Monoclinic RbKC2 from first principles

RbKC2 was built from RbNaC2 (Pmmn) by replacing Na by K, then rearranging the K and Rb atoms into a pattern of space group Cc.

We optimised the atoms and lattice with plane-wave HSE06 in VASP, keeping the symmetry. For comparison we relaxed it with r2SCAN (VASP), the machine-learned potential PET-OMAD-S and PBEsol (GPAW).

Computing times, on virtual CPUs of a shared Intel Xeon server
Method | k-points | One run
HSE06 (VASP) | 2×2×2 | not given
PBEsol (GPAW) | 4×4×4 | 5.6 min on 4 CPUs
r2SCAN (VASP) | 4×4×4 | not given
HSEsol (VASP) | 2×2×2 | not given
PET-OMAD-S | n/a | under 1 s on 1 CPU
One run is the wall time to compute the 16-atom cell from scratch, at fixed geometry with those k-points, plus any analysis of its bands, orbitals and charges, which differs between methods. Semilocal runs correct the energies, forces and stresses of HSE06 (VASP) for a coarse k-mesh, and a single run's time leaves them out.

The formation energy's elemental references include diamond-cubic C. The HSE06 k-mesh is coarse, which can put its gap about 0.05 eV off.

Monoclinic, Cc (No. 9), with a = 9.984 Å, b = 15.612 Å, c = 7.108 Å, β = 126.2°
C 4a (0.318, 0.1265, 0.630), 4a (0.254, 0.3820, 0.084), 4a (0.233, 0.1128, 0.414), 4a (0.199, 0.6233, 0.373)
K 4a (0.002, 0.4965, 0.002), 4a (0.165, 0.3001, 0.421)
Rb 4a (0.496, 0.5107, 0.490), 4a (0.333, 0.1939, 0.085)

At 0 K, PET-OMAD-S finds no imaginary vibration in a supercell of 64 atoms. In HSE06 another ordering, of space group Pmmn, lies 20 meV/atom lower.

Band gap (eV): HSE06 gives 4.73, r2SCAN gives 3.87, PBEsol gives 3.43
Formation energy (eV/atom): HSE06 gives 0.288, r2SCAN gives 0.140, PET-OMAD-S gives 0.359, PBEsol gives 0.363
Volume per atom (Å³): HSE06 gives 27.93, r2SCAN gives 27.56, PET-OMAD-S gives 26.90, PBEsol gives 26.44
Bulk modulus (GPa): PET-OMAD-S gives 15
Harmonic-mean electron mass (m_e): r2SCAN gives 1.558, PBEsol gives 1.543

In HSE06 the gap is direct in this ordered cell; the valence edge is mainly C p.